Relaxed structures: PdAgZn2

In PdAgZn2, one Pd atom in 8 was replaced by Cu or Pt. All runs used one cell of 32 atoms, in which the atoms and the lattice relaxed.

PdAgZn2 (Fm-3m), relaxed in PBEsol:
{"group": "Fm-3m", "cell": {"a": 6.129}, "sites": [["Ag", "4b", 0, 0, 0.5], ["Pd", "4a", 0, 0, 0], ["Zn", "8c", 0.25, 0.25, 0.25]]}

PdAgZn2 (Fm-3m), relaxed in r2SCAN+SOC:
{"group": "Fm-3m", "cell": {"a": 6.168}, "sites": [["Ag", "4b", 0, 0, 0.5], ["Pd", "4a", 0, 0, 0], ["Zn", "8c", 0.25, 0.25, 0.25]]}

PdAgZn2 (Fm-3m), relaxed in HSE06:
{"group": "Fm-3m", "cell": {"a": 6.219}, "sites": [["Ag", "4b", 0, 0, 0.5], ["Pd", "4a", 0, 0, 0], ["Zn", "8c", 0.25, 0.25, 0.25]]}

Cu substituting for Pd in PdAgZn2 (Fm-3m), 1 in 8, relaxed in r2SCAN:
{"group": "Fm-3m", "cell": {"a": 12.311}, "sites": [["Ag", "8c", 0.25, 0.25, 0.25], ["Ag", "24e", 0, 0, 0.2508], ["Cu", "4a", 0, 0, 0], ["Pd", "4b", 0, 0, 0.5], ["Pd", "24d", 0, 0.25, 0.25], ["Zn", "32f", 0.1232, 0.1232, 0.1232], ["Zn", "32f", 0.1253, 0.1253, 0.3747]]}

Cu substituting for Pd in PdAgZn2 (Fm-3m), 1 in 8, relaxed in PBEsol:
{"group": "Fm-3m", "cell": {"a": 12.236}, "sites": [["Ag", "8c", 0.25, 0.25, 0.25], ["Ag", "24e", 0, 0, 0.2509], ["Cu", "4a", 0, 0, 0], ["Pd", "4b", 0, 0, 0.5], ["Pd", "24d", 0, 0.25, 0.25], ["Zn", "32f", 0.1232, 0.1232, 0.1232], ["Zn", "32f", 0.1253, 0.1253, 0.3747]]}

Cu substituting for Pd in PdAgZn2 (Fm-3m), 1 in 8, relaxed in r2SCAN+SOC:
{"group": "Fm-3m", "cell": {"a": 12.312}, "sites": [["Ag", "8c", 0.25, 0.25, 0.25], ["Ag", "24e", 0, 0, 0.2509], ["Cu", "4a", 0, 0, 0], ["Pd", "4b", 0, 0, 0.5], ["Pd", "24d", 0, 0.25, 0.25], ["Zn", "32f", 0.1232, 0.1232, 0.1232], ["Zn", "32f", 0.1253, 0.1253, 0.3747]]}

Cu substituting for Pd in PdAgZn2 (Fm-3m), 1 in 8, relaxed in HSE06:
{"group": "Fm-3m", "cell": {"a": 12.422}, "sites": [["Ag", "8c", 0.25, 0.25, 0.25], ["Ag", "24e", 0, 0, 0.2504], ["Cu", "4a", 0, 0, 0], ["Pd", "4b", 0, 0, 0.5], ["Pd", "24d", 0, 0.25, 0.25], ["Zn", "32f", 0.124, 0.124, 0.124], ["Zn", "32f", 0.1251, 0.1251, 0.3749]]}

Pt substituting for Pd in PdAgZn2 (Fm-3m), 1 in 8, relaxed in r2SCAN:
{"group": "Fm-3m", "cell": {"a": 12.338}, "sites": [["Ag", "8c", 0.25, 0.25, 0.25], ["Ag", "24e", 0, 0, 0.2514], ["Pd", "4b", 0, 0, 0.5], ["Pd", "24d", 0, 0.25, 0.25], ["Pt", "4a", 0, 0, 0], ["Zn", "32f", 0.1247, 0.1247, 0.1247], ["Zn", "32f", 0.1254, 0.1254, 0.3746]]}

Pt substituting for Pd in PdAgZn2 (Fm-3m), 1 in 8, relaxed in PBEsol:
{"group": "Fm-3m", "cell": {"a": 12.262}, "sites": [["Ag", "8c", 0.25, 0.25, 0.25], ["Ag", "24e", 0, 0, 0.2511], ["Pd", "4b", 0, 0, 0.5], ["Pd", "24d", 0, 0.25, 0.25], ["Pt", "4a", 0, 0, 0], ["Zn", "32f", 0.1248, 0.1248, 0.1248], ["Zn", "32f", 0.1253, 0.1253, 0.3747]]}

Pt substituting for Pd in PdAgZn2 (Fm-3m), 1 in 8, relaxed in r2SCAN+SOC:
{"group": "Fm-3m", "cell": {"a": 12.338}, "sites": [["Ag", "8c", 0.25, 0.25, 0.25], ["Ag", "24e", 0, 0, 0.2515], ["Pd", "4b", 0, 0, 0.5], ["Pd", "24d", 0, 0.25, 0.25], ["Pt", "4a", 0, 0, 0], ["Zn", "32f", 0.1246, 0.1246, 0.1246], ["Zn", "32f", 0.1254, 0.1254, 0.3746]]}

Pt substituting for Pd in PdAgZn2 (Fm-3m), 1 in 8, relaxed in HSE06:
{"group": "Fm-3m", "cell": {"a": 12.438}, "sites": [["Ag", "8c", 0.25, 0.25, 0.25], ["Ag", "24e", 0, 0, 0.2511], ["Pd", "4b", 0, 0, 0.5], ["Pd", "24d", 0, 0.25, 0.25], ["Pt", "4a", 0, 0, 0], ["Zn", "32f", 0.1245, 0.1245, 0.1245], ["Zn", "32f", 0.1254, 0.1254, 0.3746]]}
